Relaxed structures: NaAuO2

In NaAuO2, every Na atom was replaced by Li, K or Rb. Each began in the structure of NaAuO2, and the atoms and the lattice relaxed within its symmetry.

NaAuO2 (Cmcm), relaxed in r2SCAN (VASP):
{"group": "Cmcm", "cell": {"a": 3.523, "b": 11.231, "c": 5.893}, "sites": [["Au", "4c", 0, 0.4965, 0.75], ["Na", "4c", 0, 0.2166, 0.75], ["O", "8f", 0, 0.378, 0.0072]]}

NaAuO2 (Cmcm), relaxed in WC (Quantum ESPRESSO):
{"group": "Cmcm", "cell": {"a": 3.625, "b": 11.29, "c": 5.906}, "sites": [["Au", "4c", 0, 0.4967, 0.25], ["Na", "4c", 0, 0.2142, 0.25], ["O", "8f", 0, 0.3789, 0.5066]]}

NaAuO2 (Cmcm), relaxed in PBEsol+D3(BJ) (SIESTA):
{"group": "Cmcm", "cell": {"a": 3.404, "b": 11.217, "c": 5.905}, "sites": [["Au", "4c", 0, 0.4958, 0.75], ["Na", "4c", 0, 0.2175, 0.75], ["O", "8f", 0, 0.3772, 0.0082]]}

LiAuO2 (Cmcm), unstable to distortion according to a learned potential, relaxed in PBEsol (VASP):
{"group": "Cmcm", "cell": {"a": 3.269, "b": 10.589, "c": 5.731}, "sites": [["Au", "4c", 0, 0.4963, 0.75], ["Li", "4c", 0, 0.2211, 0.75], ["O", "8f", 0, 0.3675, 0.0081]]}

LiAuO2 (Cmcm), unstable to distortion according to a learned potential, relaxed in PBEsol+D3(BJ) (SIESTA):
{"group": "Cmcm", "cell": {"a": 3.131, "b": 10.543, "c": 5.741}, "sites": [["Au", "4c", 0, 0.4938, 0.75], ["Li", "4c", 0, 0.2179, 0.75], ["O", "8f", 0, 0.3649, 0.0132]]}

KAuO2 (Cmcm), relaxed in r2SCAN (VASP):
{"group": "Cmcm", "cell": {"a": 4.21, "b": 12.02, "c": 6.023}, "sites": [["Au", "4c", 0, 0.4972, 0.25], ["K", "4c", 0, 0.2071, 0.25], ["O", "8f", 0, 0.3889, 0.5055]]}

KAuO2 (Cmcm), relaxed in PBEsol (VASP):
{"group": "Cmcm", "cell": {"a": 4.32, "b": 11.854, "c": 6.003}, "sites": [["Au", "4c", 0, 0.4972, 0.25], ["K", "4c", 0, 0.2046, 0.25], ["O", "8f", 0, 0.388, 0.5054]]}

KAuO2 (Cmcm), relaxed in PBEsol+D3(BJ) (SIESTA) (doubtful: it relaxed to a cell whose proportions differ from the given one's by over 8%):
{"group": "Cmcm", "cell": {"a": 3.874, "b": 11.999, "c": 6.034}, "sites": [["Au", "4c", 0, 0.4964, 0.25], ["K", "4c", 0, 0.2127, 0.25], ["O", "8f", 0, 0.3883, 0.5066]]}

RbAuO2 (Cmcm), relaxed in r2SCAN (VASP):
{"group": "Cmcm", "cell": {"a": 4.655, "b": 12.304, "c": 6.048}, "sites": [["Au", "4c", 0, 0.4975, 0.25], ["O", "8f", 0, 0.3919, 0.5049], ["Rb", "4c", 0, 0.2003, 0.25]]}

RbAuO2 (Cmcm), relaxed in WC (Quantum ESPRESSO):
{"group": "Cmcm", "cell": {"a": 4.775, "b": 12.09, "c": 6.045}, "sites": [["Au", "4c", 0, 0.4975, 0.25], ["O", "8f", 0, 0.3899, 0.5047], ["Rb", "4c", 0, 0.1975, 0.25]]}

RbAuO2 (Cmcm), relaxed in PBEsol+D3(BJ) (SIESTA) (doubtful: it relaxed to a cell whose proportions differ from the given one's by over 8%):
{"group": "Cmcm", "cell": {"a": 4.256, "b": 12.311, "c": 6.066}, "sites": [["Au", "4c", 0, 0.4967, 0.25], ["O", "8f", 0, 0.3917, 0.5059], ["Rb", "4c", 0, 0.2068, 0.25]]}
